Orthorhombic W2MoReSe8 from first principles

The starting structure is that of WSe2 (P6_3/mmc), with 1/4 of the W replaced by Mo and 1/4 of the W replaced by Re in one ordered arrangement.

How was it computed?
Structure relaxed by r2SCAN+rVV10 in the program VASP. Relaxed separately: rev-vdW-DF2 (VASP).

Computing times, on virtual CPUs of a shared Intel Xeon server
Method | k-points | One run
r2SCAN+rVV10 (VASP) | 9×3×5 | 3 min on 8 CPUs
rev-vdW-DF2 (VASP) | 9×3×5 | 2.3 min on 8 CPUs
LAK (VASP) | 9×3×5 | 7.3 min on 2 CPUs
One run is the wall time to compute the 12-atom cell from scratch, at fixed geometry with those k-points, plus any analysis of its bands, orbitals and charges, which differs between methods.

The density of states is a broadened average over interpolated bands, and can be 20% or more from the value at the Fermi level itself.

Where are the atoms?
data_W2MoReSe8
_symmetry_space_group_name_H-M 'Pmm2'
_symmetry_Int_Tables_number 25
_cell_length_a 3.29
_cell_length_b 13.151
_cell_length_c 5.739
_cell_angle_alpha 90
_cell_angle_beta 90
_cell_angle_gamma 90
loop_
_atom_site_label
_atom_site_fract_x
_atom_site_fract_y
_atom_site_fract_z
Se1 0.5 0.3732 0.3337
Se2 0 0.1324 0.1675
Se3 0 0.3729 0.8332
Se4 0.5 0.1197 0.6657
Mo1 0.5 0 0.3086
W1 0 0.5 0.166
W2 0.5 0.5 0.6667
Re1 0 0 0.8586

What does the calculation predict?
Formation energy (eV/atom): r2SCAN+rVV10 gives −0.530, rev-vdW-DF2 gives −0.474
Volume per atom (Å³): r2SCAN+rVV10 gives 20.69, rev-vdW-DF2 gives 20.50
Density of states within 0.4 eV of E_F (states/eV per atom): r2SCAN+rVV10 gives 0.22, rev-vdW-DF2 gives 0.23

It has no band gap in r2SCAN+rVV10, and the states at the Fermi level are mainly Re d and Mo d. The tight-binding model GFN1-xTB disagrees on the volume per atom, giving 19.04 Å³.